Relaxed structures: MgPd5Ga2

One point defect at a time was put into MgPd5Ga2: Mg-on-Ga antisite; Pd vacancy (next to 4 Ga, 2 Mg and 6 Pd). The perfect cell has 32 atoms. Its lattice was held, and the atoms relaxed.

MgPd5Ga2 (I4/mmm), relaxed in r2SCAN:
{"group": "I4/mmm", "cell": {"a": 5.717, "c": 7.242}, "sites": [["Ga", "4c", 0, 0.5, 0], ["Mg", "2a", 0, 0, 0], ["Pd", "2b", 0, 0, 0.5], ["Pd", "8f", 0.25, 0.25, 0.25]]}

MgPd5Ga2 (I4/mmm), relaxed in PBEsol:
{"group": "I4/mmm", "cell": {"a": 5.675, "c": 7.225}, "sites": [["Ga", "4c", 0, 0.5, 0], ["Mg", "2a", 0, 0, 0], ["Pd", "2b", 0, 0, 0.5], ["Pd", "8f", 0.25, 0.25, 0.25]]}

MgPd5Ga2 (I4/mmm), relaxed in r2SCAN+SOC:
{"group": "I4/mmm", "cell": {"a": 5.716, "c": 7.243}, "sites": [["Ga", "4c", 0, 0.5, 0], ["Mg", "2a", 0, 0, 0], ["Pd", "2b", 0, 0, 0.5], ["Pd", "8f", 0.25, 0.25, 0.25]]}

A neutral Mg-on-Ga antisite in MgPd5Ga2 (I4/mmm), 32-atom cell, relaxed in r2SCAN:
{"group": "Fmmm", "cell": {"a": 11.435, "b": 11.435, "c": 14.485}, "sites": [["Ga", "4a", 0, 0, 0], ["Ga", "8e", 0.25, 0.25, 0], ["Ga", "8f", 0.25, 0.25, 0.25], ["Ga", "8i", 0, 0, 0.2549], ["Mg", "4b", 0, 0, 0.5], ["Mg", "8c", 0, 0.25, 0.25], ["Mg", "8g", 0.2485, 0, 0], ["Pd", "8d", 0.25, 0, 0.25], ["Pd", "8h", 0, 0.2495, 0.5], ["Pd", "32p", 0.1237, 0.1241, 0.1255], ["Pd", "32p", 0.1273, 0.1274, 0.3733]]}

A neutral Mg-on-Ga antisite in MgPd5Ga2 (I4/mmm), 32-atom cell, relaxed in PBEsol:
{"group": "Fmmm", "cell": {"a": 11.351, "b": 11.351, "c": 14.45}, "sites": [["Ga", "4a", 0, 0, 0], ["Ga", "8e", 0.25, 0.25, 0], ["Ga", "8f", 0.25, 0.25, 0.25], ["Ga", "8i", 0, 0, 0.2542], ["Mg", "4b", 0, 0, 0.5], ["Mg", "8c", 0, 0.25, 0.25], ["Mg", "8g", 0.2489, 0, 0], ["Pd", "8d", 0.25, 0, 0.25], ["Pd", "8h", 0, 0.2497, 0.5], ["Pd", "32p", 0.1239, 0.1241, 0.1255], ["Pd", "32p", 0.1271, 0.1274, 0.3732]]}

A neutral Mg-on-Ga antisite in MgPd5Ga2 (I4/mmm), 32-atom cell, relaxed in r2SCAN+SOC:
{"group": "Fmmm", "cell": {"a": 11.433, "b": 11.433, "c": 14.486}, "sites": [["Ga", "4a", 0, 0, 0], ["Ga", "8e", 0.25, 0.25, 0], ["Ga", "8f", 0.25, 0.25, 0.25], ["Ga", "8i", 0, 0, 0.2549], ["Mg", "4b", 0, 0, 0.5], ["Mg", "8c", 0, 0.25, 0.25], ["Mg", "8g", 0.2485, 0, 0], ["Pd", "8d", 0.25, 0, 0.25], ["Pd", "8h", 0, 0.2495, 0.5], ["Pd", "32p", 0.1237, 0.1241, 0.1255], ["Pd", "32p", 0.1273, 0.1274, 0.3733]]}

A neutral Pd vacancy (next to 4 Ga, 2 Mg and 6 Pd) in MgPd5Ga2 (I4/mmm), 32-atom cell, relaxed in r2SCAN:
{"group": "C2/m", "cell": {"a": 16.589, "b": 8.086, "c": 8.086, "beta": 119.17}, "sites": [["Ga", "8j", 0.1226, 0.2499, 0.6201], ["Ga", "8j", 0.1274, 0.2552, 0.1271], ["Mg", "4i", 0.118, 0, 0.3543], ["Mg", "4i", 0.1265, 0.5, 0.8768], ["Pd", "2b", 0, 0.5, 0], ["Pd", "2c", 0, 0, 0.5], ["Pd", "2d", 0, 0.5, 0.5], ["Pd", "4e", 0.25, 0.25, 0], ["Pd", "4f", 0.25, 0.25, 0.5], ["Pd", "4i", 0.1188, 0, 0.8945], ["Pd", "4i", 0.126, 0.5, 0.3693], ["Pd", "4i", 0.2395, 0, 0.742], ["Pd", "4i", 0.2463, 0.5, 0.7434], ["Pd", "8j", 0.0002, 0.2522, 0.2469]]}

A neutral Pd vacancy (next to 4 Ga, 2 Mg and 6 Pd) in MgPd5Ga2 (I4/mmm), 32-atom cell, relaxed in PBEsol:
{"group": "C2/m", "cell": {"a": 16.529, "b": 8.026, "c": 8.026, "beta": 119.05}, "sites": [["Ga", "8j", 0.1231, 0.2496, 0.6207], ["Ga", "8j", 0.1268, 0.2544, 0.1261], ["Mg", "4i", 0.1176, 0, 0.3536], ["Mg", "4i", 0.1267, 0.5, 0.8767], ["Pd", "2b", 0, 0.5, 0], ["Pd", "2c", 0, 0, 0.5], ["Pd", "2d", 0, 0.5, 0.5], ["Pd", "4e", 0.25, 0.25, 0], ["Pd", "4f", 0.25, 0.25, 0.5], ["Pd", "4i", 0.1195, 0, 0.8913], ["Pd", "4i", 0.1259, 0.5, 0.3705], ["Pd", "4i", 0.241, 0, 0.7426], ["Pd", "4i", 0.2473, 0.5, 0.7446], ["Pd", "8j", 0.0001, 0.2526, 0.7529]]}

A neutral Pd vacancy (next to 4 Ga, 2 Mg and 6 Pd) in MgPd5Ga2 (I4/mmm), 32-atom cell, relaxed in r2SCAN+SOC:
{"group": "C2/m", "cell": {"a": 16.589, "b": 8.084, "c": 8.084, "beta": 119.17}, "sites": [["Ga", "8j", 0.1226, 0.2499, 0.62], ["Ga", "8j", 0.1274, 0.2552, 0.1271], ["Mg", "4i", 0.118, 0, 0.3543], ["Mg", "4i", 0.1266, 0.5, 0.8768], ["Pd", "2b", 0, 0.5, 0], ["Pd", "2c", 0, 0, 0.5], ["Pd", "2d", 0, 0.5, 0.5], ["Pd", "4e", 0.25, 0.25, 0], ["Pd", "4f", 0.25, 0.25, 0.5], ["Pd", "4i", 0.1188, 0, 0.8944], ["Pd", "4i", 0.126, 0.5, 0.3694], ["Pd", "4i", 0.2395, 0, 0.742], ["Pd", "4i", 0.2463, 0.5, 0.7435], ["Pd", "8j", 0.0002, 0.2523, 0.2468]]}
